Relaxed structures: CdHgZn2S4

In CdHgZn2S4, one Zn atom in 8 was replaced by Al, Ag or Au. All runs used one cell of 32 atoms, in which the atoms and the lattice relaxed.

CdHgZn2S4 (P-42m), relaxed in LDA (SIESTA):
{"group": "P-42m", "cell": {"a": 5.537, "c": 5.658}, "sites": [["Cd", "1a", 0, 0, 0], ["Hg", "1d", 0.5, 0.5, 0], ["S", "4n", 0.2478, 0.2478, 0.7237], ["Zn", "2f", 0, 0.5, 0.5]]}

Al substituting for Zn in CdHgZn2S4 (P-42m), 1 in 8, relaxed in r2SCAN (VASP):
{"group": "I222", "cell": {"a": 11.186, "b": 11.205, "c": 11.602}, "sites": [["Al", "2b", 0, 0.5, 0.5], ["Cd", "8k", 0.249, 0.4985, 0.2489], ["Hg", "8k", 0.0045, 0.2461, 0.2461], ["S", "8k", 0.1208, 0.3795, 0.6082], ["S", "8k", 0.1263, 0.1233, 0.3892], ["S", "8k", 0.1274, 0.1226, 0.8895], ["S", "8k", 0.1275, 0.3753, 0.1085], ["Zn", "2a", 0, 0, 0], ["Zn", "2c", 0, 0, 0.5], ["Zn", "2d", 0, 0.5, 0], ["Zn", "8k", 0.2494, 0.2503, 0.4971]]}

Al substituting for Zn in CdHgZn2S4 (P-42m), 1 in 8, relaxed in PBEsol (VASP):
{"group": "I222", "cell": {"a": 11.139, "b": 11.153, "c": 11.475}, "sites": [["Al", "2b", 0, 0.5, 0.5], ["Cd", "8k", 0.2495, 0.4982, 0.2489], ["Hg", "8k", 0.0042, 0.247, 0.2465], ["S", "8k", 0.1218, 0.3785, 0.6094], ["S", "8k", 0.1261, 0.1235, 0.3887], ["S", "8k", 0.1269, 0.1231, 0.889], ["S", "8k", 0.1272, 0.3754, 0.1091], ["Zn", "2a", 0, 0, 0], ["Zn", "2c", 0, 0, 0.5], ["Zn", "2d", 0, 0.5, 0], ["Zn", "8k", 0.2495, 0.2501, 0.4969]]}

Al substituting for Zn in CdHgZn2S4 (P-42m), 1 in 8, relaxed in LDA (SIESTA):
{"group": "I222", "cell": {"a": 11.095, "b": 11.104, "c": 11.413}, "sites": [["Al", "2b", 0, 0.5, 0.5], ["Cd", "8k", 0.2499, 0.4987, 0.2485], ["Hg", "8k", 0.0028, 0.2474, 0.2467], ["S", "8k", 0.1224, 0.3784, 0.6106], ["S", "8k", 0.126, 0.1237, 0.388], ["S", "8k", 0.1271, 0.3756, 0.1102], ["S", "8k", 0.1274, 0.1227, 0.8884], ["Zn", "2a", 0, 0, 0], ["Zn", "2c", 0, 0, 0.5], ["Zn", "2d", 0, 0.5, 0], ["Zn", "8k", 0.2498, 0.2499, 0.4976]]}

Ag substituting for Zn in CdHgZn2S4 (P-42m), 1 in 8, relaxed in r2SCAN (VASP):
{"group": "I222", "cell": {"a": 11.274, "b": 11.281, "c": 11.409}, "sites": [["Ag", "2a", 0, 0, 0], ["Cd", "8k", 0, 0.2518, 0.7511], ["Hg", "8k", 0.2498, 0.4989, 0.7476], ["S", "8k", 0.1219, 0.1232, 0.6136], ["S", "8k", 0.1239, 0.3739, 0.3901], ["S", "8k", 0.1248, 0.3749, 0.8902], ["S", "8k", 0.1325, 0.135, 0.1148], ["Zn", "2b", 0, 0.5, 0.5], ["Zn", "2c", 0, 0, 0.5], ["Zn", "2d", 0, 0.5, 0], ["Zn", "8k", 0.246, 0.2458, 0.5014]]}

Ag substituting for Zn in CdHgZn2S4 (P-42m), 1 in 8, relaxed in PBEsol (VASP):
{"group": "I222", "cell": {"a": 11.195, "b": 11.2, "c": 11.323}, "sites": [["Ag", "2a", 0, 0, 0], ["Cd", "8k", 0.0005, 0.2515, 0.2491], ["Hg", "8k", 0.2496, 0.4984, 0.7482], ["S", "8k", 0.1222, 0.1234, 0.6139], ["S", "8k", 0.1242, 0.3742, 0.3896], ["S", "8k", 0.1245, 0.3744, 0.8899], ["S", "8k", 0.1314, 0.1336, 0.1146], ["Zn", "2b", 0, 0.5, 0.5], ["Zn", "2c", 0, 0, 0.5], ["Zn", "2d", 0, 0.5, 0], ["Zn", "8k", 0.2464, 0.2464, 0.5017]]}

Ag substituting for Zn in CdHgZn2S4 (P-42m), 1 in 8, relaxed in LDA (SIESTA):
{"group": "I222", "cell": {"a": 11.137, "b": 11.148, "c": 11.259}, "sites": [["Ag", "2a", 0, 0, 0], ["Cd", "8k", 0.0006, 0.2514, 0.2488], ["Hg", "8k", 0.2495, 0.4987, 0.7481], ["S", "8k", 0.1218, 0.1237, 0.6148], ["S", "8k", 0.1238, 0.3737, 0.3889], ["S", "8k", 0.1243, 0.3742, 0.8891], ["S", "8k", 0.1307, 0.1334, 0.1146], ["Zn", "2b", 0, 0.5, 0.5], ["Zn", "2c", 0, 0, 0.5], ["Zn", "2d", 0, 0.5, 0], ["Zn", "8k", 0.2463, 0.2463, 0.5016]]}

Au substituting for Zn in CdHgZn2S4 (P-42m), 1 in 8, relaxed in r2SCAN (VASP):
{"group": "I222", "cell": {"a": 11.285, "b": 11.318, "c": 11.339}, "sites": [["Au", "2d", 0, 0.5, 0], ["Cd", "8k", 0.2453, 0.25, 0.9998], ["Hg", "8k", 0.245, 0.4992, 0.2509], ["S", "8k", 0.1084, 0.3656, 0.1334], ["S", "8k", 0.1101, 0.1243, 0.874], ["S", "8k", 0.111, 0.3722, 0.6219], ["S", "8k", 0.1154, 0.1222, 0.3789], ["Zn", "2a", 0, 0, 0], ["Zn", "2b", 0, 0.5, 0.5], ["Zn", "2c", 0, 0, 0.5], ["Zn", "8k", 0.0001, 0.2433, 0.2574]]}

Au substituting for Zn in CdHgZn2S4 (P-42m), 1 in 8, relaxed in PBEsol (VASP):
{"group": "I222", "cell": {"a": 11.202, "b": 11.21, "c": 11.297}, "sites": [["Au", "2b", 0, 0.5, 0.5], ["Cd", "8k", 0.2493, 0.0005, 0.2483], ["Hg", "8k", 0.0017, 0.249, 0.7478], ["S", "8k", 0.1232, 0.3778, 0.1143], ["S", "8k", 0.1257, 0.1246, 0.8899], ["S", "8k", 0.1263, 0.1237, 0.3893], ["S", "8k", 0.1326, 0.3688, 0.6123], ["Zn", "2a", 0, 0, 0], ["Zn", "2c", 0, 0, 0.5], ["Zn", "2d", 0, 0.5, 0], ["Zn", "8k", 0.2459, 0.2545, 0.001]]}

Au substituting for Zn in CdHgZn2S4 (P-42m), 1 in 8, relaxed in LDA (SIESTA):
{"group": "I222", "cell": {"a": 11.163, "b": 11.165, "c": 11.21}, "sites": [["Au", "2a", 0, 0, 0], ["Cd", "8k", 0.0003, 0.2505, 0.2474], ["Hg", "8k", 0.2489, 0.4989, 0.7471], ["S", "8k", 0.1215, 0.1232, 0.6155], ["S", "8k", 0.1229, 0.373, 0.3886], ["S", "8k", 0.1248, 0.3745, 0.8891], ["S", "8k", 0.1313, 0.1333, 0.1123], ["Zn", "2b", 0, 0.5, 0.5], ["Zn", "2c", 0, 0, 0.5], ["Zn", "2d", 0, 0.5, 0], ["Zn", "8k", 0.2449, 0.2451, 0.5008]]}
